Crystal record: Nb4W3Mo (Pm)

The starting structure is that of Nb (Im-3m), with 1/8 of the Nb replaced by Mo and 3/8 of the Nb replaced by W in one ordered arrangement.

The geometry is from r2SCAN (VASP, 450 eV cutoff) under symmetry constraints. Values from the machine-learned potential PET-MAD-S 1.6 follow a separate relaxation.

Computing times, on virtual CPUs of a shared server
Method | k-points | One run
r2SCAN (VASP) | 14×4×7 | not given
r2SCAN (GPAW) | 14×4×7 | 6.7 min on 8 CPUs
PET-MAD-S 1.6 | n/a | under 1 s on 1 CPU
One run is the wall time to compute the 8-atom cell from scratch, at fixed geometry with those k-points, plus any analysis of its bands, orbitals and charges, which differs between methods.

The density of states is a broadened average over interpolated bands, and can be 20% or more from the value at the Fermi level itself.

The crystal is monoclinic (Pm). Its primitive cell in extended XYZ format, in Å:
8
Lattice="2.7981 0 -0.0008 0 9.0902 0 -0.9331 0 5.2673" pbc="T T T"
Nb 0.931 0 2.653
Nb 0.932 4.545 2.639
Nb 1.872 2.268 1.304
Nb 1.872 6.823 1.304
Mo 1.864 0 5.25
W -0.01 2.275 3.97
W -0.925 4.545 5.243
W -0.01 6.816 3.97

At 0 K, PET-MAD-S 1.6 finds no imaginary vibration in a supercell of 64 atoms.

Method | Formation energy (eV/atom) | Volume per atom (Å³) | Bulk modulus (GPa) | Density of states at E_F (states/eV per atom)
r2SCAN | −0.059 | 16.75 | n/a | 0.63
PET-MAD-S 1.6 | −0.037 | 16.94 | 164 | n/a

It has no band gap in r2SCAN, and the states at the Fermi level are mainly Nb d and W d.